Relaxed structures: In2BiSbS6

In In2BiSbS6, every Bi atom was replaced by P or As. Each began in the structure of In2BiSbS6, and the atoms and the lattice relaxed within its symmetry.

In2BiSbS6 (Pmn21), relaxed in PBEsol:
{"group": "Pmn2_1", "cell": {"a": 3.871, "b": 9.29, "c": 13.035}, "sites": [["Bi", "2a", 0, 0.7707, 0.3467], ["In", "2a", 0, 0.4076, 0.5451], ["In", "2a", 0, 0.903, 0.957], ["S", "2a", 0, 0.0514, 0.7896], ["S", "2a", 0, 0.2521, 0.3847], ["S", "2a", 0, 0.4039, 0.9794], ["S", "2a", 0, 0.5687, 0.7061], ["S", "2a", 0, 0.7438, 0.1189], ["S", "2a", 0, 0.9128, 0.5249], ["Sb", "2a", 0, 0.2642, 0.1477]]}

In2SbPS6 (Pmn21), unstable to distortion according to a learned potential, relaxed in r2SCAN:
{"group": "Pmn2_1", "cell": {"a": 3.724, "b": 9.301, "c": 14.19}, "sites": [["In", "2a", 0, 0.3608, 0.5383], ["In", "2a", 0, 0.9216, 0.9375], ["P", "2a", 0, 0.7559, 0.3866], ["S", "2a", 0, 0.1327, 0.8156], ["S", "2a", 0, 0.2322, 0.3717], ["S", "2a", 0, 0.446, 0.9909], ["S", "2a", 0, 0.5159, 0.7048], ["S", "2a", 0, 0.803, 0.0979], ["S", "2a", 0, 0.878, 0.5099], ["Sb", "2a", 0, 0.3219, 0.1466]]}

In2SbAsS6 (Pmn21), relaxed in r2SCAN:
{"group": "Pmn2_1", "cell": {"a": 3.769, "b": 9.32, "c": 14.023}, "sites": [["As", "2a", 0, 0.7656, 0.3788], ["In", "2a", 0, 0.3773, 0.5393], ["In", "2a", 0, 0.9103, 0.9437], ["S", "2a", 0, 0.1051, 0.8093], ["S", "2a", 0, 0.2425, 0.3754], ["S", "2a", 0, 0.4277, 0.9884], ["S", "2a", 0, 0.5341, 0.7023], ["S", "2a", 0, 0.7805, 0.1027], ["S", "2a", 0, 0.8948, 0.5137], ["Sb", "2a", 0, 0.3025, 0.1464]]}
